Relaxed structures: Ga5AlN6

Biaxial strain was applied to Ga5AlN6 in the (001) plane. Positive strain is tensile. Indices refer to the conventional cell of the ordered crystal (Cm). On the hexagonal axes of the simpler crystal in which Al and Ga aren't told apart, (001) is of the type {0001}. The atoms and the rest of the lattice relaxed, so that the only stress is the imposed one.

Ga5AlN6 (Cm), -2.4% biaxial strain in the (001) plane, relaxed in PBE:
{"group": "Cm", "cell": {"a": 16.239, "b": 3.126, "c": 5.268, "beta": 90.04}, "sites": [["Al", "2a", 0.2776, 0.5, 0.4995], ["Ga", "2a", 0.0556, 0.5, 0.0031], ["Ga", "2a", 0.1123, 0, 0.5028], ["Ga", "2a", 0.2232, 0, 0.0018], ["Ga", "2a", 0.388, 0.5, 0.002], ["Ga", "2a", 0.4434, 0, 0.5019], ["N", "2a", 0.0555, 0.5, 0.375], ["N", "2a", 0.1115, 0, 0.875], ["N", "2a", 0.2254, 0, 0.3777], ["N", "2a", 0.2775, 0.5, 0.8618], ["N", "2a", 0.3859, 0.5, 0.375], ["N", "2a", 0.4443, 0, 0.8743]]}

Ga5AlN6 (Cm), -1.2% biaxial strain in the (001) plane, relaxed in PBE:
{"group": "Cm", "cell": {"a": 16.439, "b": 3.165, "c": 5.239, "beta": 90.03}, "sites": [["Al", "2a", 0.2224, 0, 0.5015], ["Ga", "2a", 0.0566, 0.5, 0.4997], ["Ga", "2a", 0.1119, 0, 0.9995], ["Ga", "2a", 0.2769, 0.5, 0.9996], ["Ga", "2a", 0.3877, 0.5, 0.4989], ["Ga", "2a", 0.4444, 0, 0.9987], ["N", "2a", 0.0557, 0.5, 0.1242], ["N", "2a", 0.1142, 0, 0.6233], ["N", "2a", 0.2225, 0, 0.1364], ["N", "2a", 0.2746, 0.5, 0.6208], ["N", "2a", 0.3885, 0.5, 0.1236], ["N", "2a", 0.4445, 0, 0.6237]]}

Ga5AlN6 (Cm), +1.2% biaxial strain in the (001) plane, relaxed in PBE:
{"group": "Cm", "cell": {"a": 16.838, "b": 3.242, "c": 5.182, "beta": 90.03}, "sites": [["Al", "2a", 0.2776, 0.5, 0.4965], ["Ga", "2a", 0.0556, 0.5, 0.9982], ["Ga", "2a", 0.1123, 0, 0.498], ["Ga", "2a", 0.2231, 0, 0.9977], ["Ga", "2a", 0.3881, 0.5, 0.9977], ["Ga", "2a", 0.4434, 0, 0.4974], ["N", "2a", 0.0555, 0.5, 0.3788], ["N", "2a", 0.1115, 0, 0.879], ["N", "2a", 0.2255, 0, 0.382], ["N", "2a", 0.2775, 0.5, 0.8667], ["N", "2a", 0.3858, 0.5, 0.3796], ["N", "2a", 0.4443, 0, 0.8785]]}

Ga5AlN6 (Cm), +2.4% biaxial strain in the (001) plane, relaxed in PBE:
{"group": "Cm", "cell": {"a": 17.038, "b": 3.28, "c": 5.153, "beta": 90.03}, "sites": [["Al", "2a", 0.2776, 0.5, 0.4955], ["Ga", "2a", 0.0556, 0.5, 0.9968], ["Ga", "2a", 0.1123, 0, 0.4966], ["Ga", "2a", 0.223, 0, 0.9964], ["Ga", "2a", 0.3881, 0.5, 0.9964], ["Ga", "2a", 0.4434, 0, 0.4961], ["N", "2a", 0.0555, 0.5, 0.3799], ["N", "2a", 0.1115, 0, 0.8801], ["N", "2a", 0.2255, 0, 0.3833], ["N", "2a", 0.2775, 0.5, 0.8681], ["N", "2a", 0.3858, 0.5, 0.3809], ["N", "2a", 0.4442, 0, 0.8798]]}

Ga5AlN6 (Cm), +2.4% biaxial strain in the (001) plane, other dimensions held, relaxed in PBE:
{"group": "Cm", "cell": {"a": 17.038, "b": 3.28, "c": 5.21, "beta": 90.03}, "sites": [["Al", "2a", 0.2776, 0.5, 0.4963], ["Ga", "2a", 0.0556, 0.5, 0.9978], ["Ga", "2a", 0.1122, 0, 0.4976], ["Ga", "2a", 0.223, 0, 0.9972], ["Ga", "2a", 0.3881, 0.5, 0.9974], ["Ga", "2a", 0.4434, 0, 0.4972], ["N", "2a", 0.0555, 0.5, 0.379], ["N", "2a", 0.1115, 0, 0.8792], ["N", "2a", 0.2255, 0, 0.3824], ["N", "2a", 0.2775, 0.5, 0.8671], ["N", "2a", 0.3858, 0.5, 0.3799], ["N", "2a", 0.4442, 0, 0.8789]]}
